Relaxed structures: Ba6Bi3N2

A uniaxial stress strained Ba6Bi3N2 along [110]. Positive strain is tensile. Indices refer to the conventional cell of the ordered crystal (I4/mmm). The atoms and the rest of the lattice relaxed, so that the only stress is the imposed one.

Ba6Bi3N2 (I4/mmm), relaxed in HISS (doubtful: it relaxed to a cell whose proportions differ from the given one's by over 8%):
{"group": "I4/mmm", "cell": {"a": 5.557, "c": 26.638}, "sites": [["Ba", "4e", 0, 0, 0.3043], ["Ba", "8g", 0, 0.5, 0.0863], ["Bi", "2a", 0, 0, 0], ["Bi", "4e", 0, 0, 0.1768], ["N", "4e", 0, 0, 0.3902]]}

Ba6Bi3N2 (I4/mmm), -2% uniaxial strain along [110], relaxed in r2SCAN:
{"group": "Fmmm", "cell": {"a": 7.457, "b": 7.618, "c": 28.945}, "sites": [["Ba", "8i", 0, 0, 0.3044], ["Ba", "16j", 0.25, 0.25, 0.0859], ["Bi", "4a", 0, 0, 0], ["Bi", "8i", 0, 0, 0.1769], ["N", "8i", 0, 0, 0.3911]]}

Ba6Bi3N2 (I4/mmm), -2% uniaxial strain along [110], relaxed in PBEsol:
{"group": "Fmmm", "cell": {"a": 7.313, "b": 7.476, "c": 28.61}, "sites": [["Ba", "8i", 0, 0, 0.3035], ["Ba", "16j", 0.25, 0.25, 0.0864], ["Bi", "4a", 0, 0, 0], ["Bi", "8i", 0, 0, 0.1766], ["N", "8i", 0, 0, 0.3901]]}

Ba6Bi3N2 (I4/mmm), -2% uniaxial strain along [110], relaxed in HISS (doubtful: it relaxed to a cell whose proportions differ from the given one's by over 8%):
{"group": "Fmmm", "cell": {"a": 7.702, "b": 7.858, "c": 26.899}, "sites": [["Ba", "8i", 0, 0, 0.1956], ["Ba", "16j", 0.25, 0.25, 0.0862], ["Bi", "4b", 0, 0, 0.5], ["Bi", "8i", 0, 0, 0.3225], ["N", "8i", 0, 0, 0.1102]]}

Ba6Bi3N2 (I4/mmm), -2% uniaxial strain along [110], relaxed in HSE06 (doubtful: it relaxed to a cell whose proportions differ from the given one's by over 8%):
{"group": "Fmmm", "cell": {"a": 7.696, "b": 7.829, "c": 27.208}, "sites": [["Ba", "8i", 0, 0, 0.3045], ["Ba", "16j", 0.25, 0.25, 0.086], ["Bi", "4a", 0, 0, 0], ["Bi", "8i", 0, 0, 0.1772], ["N", "8i", 0, 0, 0.39]]}

Ba6Bi3N2 (I4/mmm), -1% uniaxial strain along [110], relaxed in r2SCAN:
{"group": "Fmmm", "cell": {"a": 7.533, "b": 7.612, "c": 28.822}, "sites": [["Ba", "8i", 0, 0, 0.3045], ["Ba", "16j", 0.25, 0.25, 0.0858], ["Bi", "4a", 0, 0, 0], ["Bi", "8i", 0, 0, 0.1769], ["N", "8i", 0, 0, 0.3913]]}

Ba6Bi3N2 (I4/mmm), -1% uniaxial strain along [110], relaxed in PBEsol:
{"group": "Fmmm", "cell": {"a": 7.388, "b": 7.468, "c": 28.493}, "sites": [["Ba", "8i", 0, 0, 0.3036], ["Ba", "16j", 0.25, 0.25, 0.0863], ["Bi", "4a", 0, 0, 0], ["Bi", "8i", 0, 0, 0.1765], ["N", "8i", 0, 0, 0.3904]]}

Ba6Bi3N2 (I4/mmm), -1% uniaxial strain along [110], relaxed in HISS (doubtful: it relaxed to a cell whose proportions differ from the given one's by over 8%):
{"group": "Fmmm", "cell": {"a": 7.78, "b": 7.859, "c": 26.767}, "sites": [["Ba", "8i", 0, 0, 0.3044], ["Ba", "16j", 0.25, 0.25, 0.0862], ["Bi", "4a", 0, 0, 0], ["Bi", "8i", 0, 0, 0.1772], ["N", "8i", 0, 0, 0.39]]}

Ba6Bi3N2 (I4/mmm), -1% uniaxial strain along [110], relaxed in HSE06 (doubtful: it relaxed to a cell whose proportions differ from the given one's by over 8%):
{"group": "Fmmm", "cell": {"a": 7.774, "b": 7.845, "c": 26.983}, "sites": [["Ba", "8i", 0, 0, 0.1956], ["Ba", "16j", 0.25, 0.25, 0.0861], ["Bi", "4b", 0, 0, 0.5], ["Bi", "8i", 0, 0, 0.3231], ["N", "8i", 0, 0, 0.1098]]}

Ba6Bi3N2 (I4/mmm), +1% uniaxial strain along [110], relaxed in r2SCAN:
{"group": "Fmmm", "cell": {"a": 7.609, "b": 7.685, "c": 28.542}, "sites": [["Ba", "8i", 0, 0, 0.3046], ["Ba", "16j", 0.25, 0.25, 0.0856], ["Bi", "4a", 0, 0, 0], ["Bi", "8i", 0, 0, 0.1767], ["N", "8i", 0, 0, 0.3916]]}

Ba6Bi3N2 (I4/mmm), +1% uniaxial strain along [110], relaxed in PBEsol:
{"group": "Fmmm", "cell": {"a": 7.459, "b": 7.537, "c": 28.24}, "sites": [["Ba", "8i", 0, 0, 0.3038], ["Ba", "16j", 0.25, 0.25, 0.0861], ["Bi", "4a", 0, 0, 0], ["Bi", "8i", 0, 0, 0.1763], ["N", "8i", 0, 0, 0.3907]]}

Ba6Bi3N2 (I4/mmm), +1% uniaxial strain along [110], relaxed in HISS (doubtful: it relaxed to a cell whose proportions differ from the given one's by over 8%):
{"group": "Fmmm", "cell": {"a": 7.86, "b": 7.937, "c": 26.517}, "sites": [["Ba", "8i", 0, 0, 0.3044], ["Ba", "16j", 0.25, 0.25, 0.0862], ["Bi", "4a", 0, 0, 0], ["Bi", "8i", 0, 0, 0.1764], ["N", "8i", 0, 0, 0.3905]]}

Ba6Bi3N2 (I4/mmm), +1% uniaxial strain along [110], relaxed in HSE06 (doubtful: it relaxed to a cell whose proportions differ from the given one's by over 8%):
{"group": "Fmmm", "cell": {"a": 7.858, "b": 7.931, "c": 26.667}, "sites": [["Ba", "8i", 0, 0, 0.3044], ["Ba", "16j", 0.25, 0.25, 0.0862], ["Bi", "4a", 0, 0, 0], ["Bi", "8i", 0, 0, 0.1762], ["N", "8i", 0, 0, 0.3906]]}

Ba6Bi3N2 (I4/mmm), +2% uniaxial strain along [110], relaxed in r2SCAN:
{"group": "Fmmm", "cell": {"a": 7.615, "b": 7.761, "c": 28.366}, "sites": [["Ba", "8i", 0, 0, 0.3047], ["Ba", "16j", 0.25, 0.25, 0.0855], ["Bi", "4a", 0, 0, 0], ["Bi", "8i", 0, 0, 0.1765], ["N", "8i", 0, 0, 0.3916]]}

Ba6Bi3N2 (I4/mmm), +2% uniaxial strain along [110], relaxed in PBEsol:
{"group": "Fmmm", "cell": {"a": 7.458, "b": 7.612, "c": 28.102}, "sites": [["Ba", "8i", 0, 0, 0.3039], ["Ba", "16j", 0.25, 0.25, 0.086], ["Bi", "4a", 0, 0, 0], ["Bi", "8i", 0, 0, 0.1762], ["N", "8i", 0, 0, 0.3909]]}

Ba6Bi3N2 (I4/mmm), +2% uniaxial strain along [110], relaxed in HISS (doubtful: it relaxed to a cell whose proportions differ from the given one's by over 8%):
{"group": "Fmmm", "cell": {"a": 7.857, "b": 8.016, "c": 26.419}, "sites": [["Ba", "8i", 0, 0, 0.3044], ["Ba", "16j", 0.25, 0.25, 0.0863], ["Bi", "4a", 0, 0, 0], ["Bi", "8i", 0, 0, 0.1759], ["N", "8i", 0, 0, 0.3907]]}

Ba6Bi3N2 (I4/mmm), +2% uniaxial strain along [110], relaxed in HSE06 (doubtful: it relaxed to a cell whose proportions differ from the given one's by over 8%):
{"group": "Fmmm", "cell": {"a": 7.859, "b": 8.01, "c": 26.546}, "sites": [["Ba", "8i", 0, 0, 0.3044], ["Ba", "16j", 0.25, 0.25, 0.0863], ["Bi", "4a", 0, 0, 0], ["Bi", "8i", 0, 0, 0.1757], ["N", "8i", 0, 0, 0.3908]]}

Ba6Bi3N2 (I4/mmm), +2% uniaxial strain along [110], other dimensions held, relaxed in r2SCAN:
{"group": "Fmmm", "cell": {"a": 7.609, "b": 7.761, "c": 28.687}, "sites": [["Ba", "8i", 0, 0, 0.305], ["Ba", "16j", 0.25, 0.25, 0.0857], ["Bi", "4a", 0, 0, 0], ["Bi", "8i", 0, 0, 0.1765], ["N", "8i", 0, 0, 0.3916]]}

Ba6Bi3N2 (I4/mmm), +2% uniaxial strain along [110], other dimensions held, relaxed in PBEsol:
{"group": "Fmmm", "cell": {"a": 7.462, "b": 7.612, "c": 28.371}, "sites": [["Ba", "8i", 0, 0, 0.3042], ["Ba", "16j", 0.25, 0.25, 0.0862], ["Bi", "4a", 0, 0, 0], ["Bi", "8i", 0, 0, 0.1762], ["N", "8i", 0, 0, 0.3908]]}

Ba6Bi3N2 (I4/mmm), +2% uniaxial strain along [110], other dimensions held, relaxed in HISS (doubtful: it relaxed to a cell whose proportions differ from the given one's by over 8%):
{"group": "Fmmm", "cell": {"a": 7.859, "b": 8.016, "c": 26.639}, "sites": [["Ba", "8i", 0, 0, 0.3046], ["Ba", "16j", 0.25, 0.25, 0.0864], ["Bi", "4a", 0, 0, 0], ["Bi", "8i", 0, 0, 0.1762], ["N", "8i", 0, 0, 0.3904]]}

Ba6Bi3N2 (I4/mmm), +2% uniaxial strain along [110], other dimensions held, relaxed in HSE06 (doubtful: it relaxed to a cell whose proportions differ from the given one's by over 8%):
{"group": "Fmmm", "cell": {"a": 7.853, "b": 8.01, "c": 26.815}, "sites": [["Ba", "8i", 0, 0, 0.3045], ["Ba", "16j", 0.25, 0.25, 0.0865], ["Bi", "4a", 0, 0, 0], ["Bi", "8i", 0, 0, 0.176], ["N", "8i", 0, 0, 0.3904]]}
